Relaxed structures: Zr2S3

One point defect at a time was put into Zr2S3: Zr vacancy (site 1 of 3); S interstitial; Xe interstitial. The perfect cell has 40 atoms. Its lattice was held, and the atoms relaxed.

A neutral Zr vacancy (site 1 of 3) in Zr2S3 (P-31c), 40-atom cell, relaxed in r2SCAN:
{"group": "P-3", "cell": {"a": 6.271, "c": 24.78}, "sites": [["S", "6g", 0.0023, 0.3313, 0.5627], ["S", "6g", 0.0025, 0.6718, 0.6866], ["S", "6g", 0.0039, 0.6701, 0.1884], ["S", "6g", 0.0105, 0.3485, 0.0615], ["Zr", "1b", 0, 0, 0.5], ["Zr", "2c", 0, 0, 0.25], ["Zr", "2d", "1/3", "2/3", 0.1215], ["Zr", "2d", "1/3", "2/3", 0.2522], ["Zr", "2d", "1/3", "2/3", 0.4987], ["Zr", "2d", "1/3", "2/3", 0.625], ["Zr", "2d", "1/3", "2/3", 0.7509], ["Zr", "2d", "1/3", "2/3", 0.994]]}

A neutral Zr vacancy (site 1 of 3) in Zr2S3 (P-31c), 40-atom cell, relaxed in PBEsol:
{"group": "P-3", "cell": {"a": 6.131, "c": 24.861}, "sites": [["S", "6g", 0.0001, 0.671, 0.6864], ["S", "6g", 0.0002, 0.6702, 0.4364], ["S", "6g", 0.0008, 0.6684, 0.1869], ["S", "6g", 0.0073, 0.3411, 0.0616], ["Zr", "1b", 0, 0, 0.5], ["Zr", "2c", 0, 0, 0.2494], ["Zr", "2d", "1/3", "2/3", 0.1211], ["Zr", "2d", "1/3", "2/3", 0.2511], ["Zr", "2d", "1/3", "2/3", 0.499], ["Zr", "2d", "1/3", "2/3", 0.6252], ["Zr", "2d", "1/3", "2/3", 0.751], ["Zr", "2d", "1/3", "2/3", 0.9954]]}

A neutral S interstitial in Zr2S3 (P-31c), 40-atom cell, relaxed in r2SCAN:
41
Lattice="6.271 0 0 -3.1355 5.4308 0 0 0 24.78" pbc="T T T"
S 2.058 0.055 1.483
S -1.03 1.843 1.498
S 2.092 3.691 1.49
Zr -0.018 3.703 2.993
S 4.206 0.078 4.459
S 1.023 1.903 4.463
S -2.106 3.758 4.481
Zr 3.132 1.863 5.936
Zr 0.001 0.164 6.027
Zr -0.03 3.726 6.083
S 2.216 3.726 7.416
S 2.073 0.155 7.602
S 5.106 1.885 7.565
Zr 2.806 2.017 9.306
S 0.677 3.239 9.661
S 4.238 0.175 11.043
S 4.027 3.516 11.03
S 1.232 1.269 11.137
Zr 0.067 3.439 12.169
Zr 3.085 5.364 12.638
Zr 3.152 1.701 12.704
S -1.019 5.213 14.04
S -0.969 1.786 14.089
S 2.027 3.53 14.059
Zr 0.024 3.569 15.679
S 1.054 1.747 17.117
S -2.084 3.618 17.11
S 1.09 5.396 17.107
Zr 3.157 1.783 18.616
Zr 0.015 3.591 18.702
Zr -3.117 5.409 18.659
S 5.246 1.757 20.206
S 2.125 3.625 20.194
S -1.053 5.423 20.206
Zr 3.144 1.819 21.691
S 4.208 0.036 23.193
S 1.037 1.83 23.185
S -2.111 3.678 23.178
Zr -0.003 0.044 24.729
Zr -0.007 3.662 24.687
Zr 3.138 1.861 24.77

A neutral S interstitial in Zr2S3 (P-31c), 40-atom cell, relaxed in PBEsol:
41
Lattice="6.1311 0 0 -3.0655 5.3097 0 0 0 24.8612" pbc="T T T"
S 2.003 0.069 1.517
S -1.03 1.788 1.526
S 2.053 3.601 1.522
Zr -0.026 3.612 3.009
S 4.113 0.081 4.471
S 1.005 1.832 4.469
S -2.086 3.652 4.488
Zr 3.047 1.815 5.993
Zr -0.005 0.131 6.067
Zr -0.031 3.624 6.089
S 2.124 3.631 7.508
S 5.02 1.845 7.631
S 2.029 0.1 7.655
Zr 2.868 1.899 9.328
S 0.741 3.081 9.717
S 4.12 0.136 11.021
S 3.993 3.465 11.016
S 1.192 1.282 11.106
Zr 0.055 3.393 12.329
Zr 3.015 5.254 12.636
Zr 3.095 1.71 12.693
S 2.029 3.468 14.149
S -1.012 5.163 14.093
S -0.975 1.725 14.159
Zr 0.02 3.504 15.672
S 1.035 1.72 17.141
S 4.079 3.547 17.135
S 1.052 5.302 17.136
Zr 3.078 1.76 18.681
Zr 0.006 3.521 18.742
Zr -3.056 5.302 18.709
S -0.993 1.74 20.287
S 2.053 3.568 20.276
S -1.038 5.294 20.284
Zr 3.063 1.786 21.756
S 4.107 0.022 23.249
S 0.991 1.796 23.242
S -2.058 3.607 23.236
Zr -0.01 0.042 24.813
Zr 3.058 1.819 24.84
Zr -0.015 3.581 24.789

A neutral Xe interstitial in Zr2S3 (P-31c), 40-atom cell, relaxed in r2SCAN:
{"group": "P312", "cell": {"a": 6.271, "c": 24.78}, "sites": [["S", "6l", 0.001, 0.3292, 0.4412], ["S", "6l", 0.0048, 0.3338, 0.1991], ["S", "6l", 0.3292, 0.0009, 0.6827], ["S", "6l", 0.3373, 0.0442, 0.9236], ["Xe", "1c", "1/3", "2/3", 0], ["Zr", "1e", "2/3", "1/3", 0], ["Zr", "1f", "2/3", "1/3", 0.5], ["Zr", "2g", 0, 0, 0.1389], ["Zr", "2g", 0, 0, 0.3792], ["Zr", "2h", "1/3", "2/3", 0.133], ["Zr", "2h", "1/3", "2/3", 0.2582], ["Zr", "2h", "1/3", "2/3", 0.3811], ["Zr", "2i", "2/3", "1/3", 0.1404], ["Zr", "2i", "2/3", "1/3", 0.3774]]}

A neutral Xe interstitial in Zr2S3 (P-31c), 40-atom cell, relaxed in PBEsol:
{"group": "P312", "cell": {"a": 6.131, "c": 24.861}, "sites": [["S", "6l", 0.0015, 0.3311, 0.2001], ["S", "6l", 0.0046, 0.3305, 0.4421], ["S", "6l", 0.3307, 0.0045, 0.6835], ["S", "6l", 0.3362, 0.0413, 0.9243], ["Xe", "1c", "1/3", "2/3", 0], ["Zr", "1e", "2/3", "1/3", 0], ["Zr", "1f", "2/3", "1/3", 0.5], ["Zr", "2g", 0, 0, 0.1389], ["Zr", "2g", 0, 0, 0.3792], ["Zr", "2h", "1/3", "2/3", 0.1332], ["Zr", "2h", "1/3", "2/3", 0.2582], ["Zr", "2h", "1/3", "2/3", 0.3804], ["Zr", "2i", "2/3", "1/3", 0.1403], ["Zr", "2i", "2/3", "1/3", 0.3781]]}
